Cubic Cs4ZnCl6 from first principles

The starting structure is that of K4MnCl6 (Im-3m), with Mn replaced by Zn and K replaced by Cs.

How was it computed?
The geometry is from PBEsol (Quantum ESPRESSO, 45 Ry cutoff) under symmetry constraints. Single-point runs followed with the hybrid PBE0@PBE (GPAW). Values from the machine-learned potential PET-MAD-S 1.6 follow a separate relaxation.

Computing times, on virtual CPUs of a shared server
Method | k-points | One run
PBEsol (Quantum ESPRESSO) | 4×4×4 | 3.4 min on 4 CPUs
TPSS (VASP) | 4×4×4 | not given
PBE0@PBE (GPAW) | 2×2×2 | not given
PET-MAD-S 1.6 | n/a | under 1 s on 1 CPU
One run is the wall time to compute the 11-atom cell from scratch, at fixed geometry with those k-points, plus any analysis of its bands, orbitals and charges, which differs between methods.

The PBE0@PBE k-mesh misses a band edge, which was reached by a step of 0.09 eV along the PBEsol bands.

Where are the atoms?
The crystal is cubic (Im-3m). Its primitive cell in fractional coordinates:
a, b, c = 8.303, 8.303, 8.303 Å; α, β, γ = 109.47°, 109.47°, 109.47°
Cl 0.7388 0.7388 0
Cl 0.7388 0 0.7388
Cl 0 0.7388 0.7388
Cl 0 0.2612 0.2612
Cl 0.2612 0.2612 0
Cl 0.2612 0 0.2612
Zn 0 0 0
Cs 0 0.5 0
Cs 0.5 0 0
Cs 0 0 0.5
Cs 0.5 0.5 0.5

Cs has 6 Cl at 3.39 Å; Zn has 6 Cl at 2.50 Å.

What does the calculation predict?
Property | Method and value
Band gap (eV) | PBEsol gives 3.93, PBE0@PBE gives 6.03
Formation energy (eV/atom) | PBEsol gives −1.774, PET-MAD-S 1.6 gives −1.998
Volume per atom (Å³) | PBEsol gives 40.05, PET-MAD-S 1.6 gives 41.88
Mean static permittivity | PBEsol gives 5.6
Bulk modulus (GPa) | PET-MAD-S 1.6 gives 13

In PBEsol the gap is indirect; the valence edge is mainly Cl p.

What is known of its stability?
At 0 K, PBEsol finds no imaginary vibration at the zone centre.